Crystal record: CuRuMoNi (F-43m)

This crystal was derived from TiRuCoNi (F-43m; itself made from TiRu2Al by substitution) by replacing Ti by Cu, then replacing Co by Mo.

Method
Structure relaxed by PBEsol in the program VASP. Relaxed separately: the machine-learned potential PET-OMat-S.

Computing times, on virtual CPUs of a shared server
Method | k-points | One run
PBEsol (VASP) | 12×12×12 | 48 s on 1 CPU
r2SCAN (VASP) | 12×12×12 | 4.8 min on 1 CPU
PET-OMat-S | n/a | under 1 s on 1 CPU
One run is the wall time to compute the 4-atom cell from scratch, at fixed geometry with those k-points, plus any analysis of its bands, orbitals and charges, which differs between methods.

A machine-learned potential finds that this structure, once disturbed, distorts and gains at least 120 meV per atom. The density of states is a broadened average over interpolated bands, and can be 20% or more from the value at the Fermi level itself. The properties listed below are for a state with no moment on Ni. The Fermi velocity is from interpolated bands, which at times puts it 10 to 20% too low.

Structure
The crystal is cubic, F-43m (No. 216), with a = 5.899 Å. Its sites are Cu 4b (0, 0, 1/2); Mo 4a (0, 0, 0); Ni 4d (1/4, 1/4, 3/4); Ru 4c (1/4, 1/4, 1/4).

Properties
Property | PBEsol | PET-OMat-S
Formation energy (eV/atom) | 0.172 | 0.158
Volume per atom (Å³) | 12.83 | 13.23
Density of states at E_F (states/eV per atom) | 1.10 | n/a
Mean Fermi velocity (10⁵ m/s) | 2.2 | n/a

It has no band gap in PBEsol, and the states at the Fermi level are mainly Ni d, Mo d and Ru d.

Stability
At 0 K, PET-OMat-S finds it unstable against strain. In PBEsol it is unstable against its elements.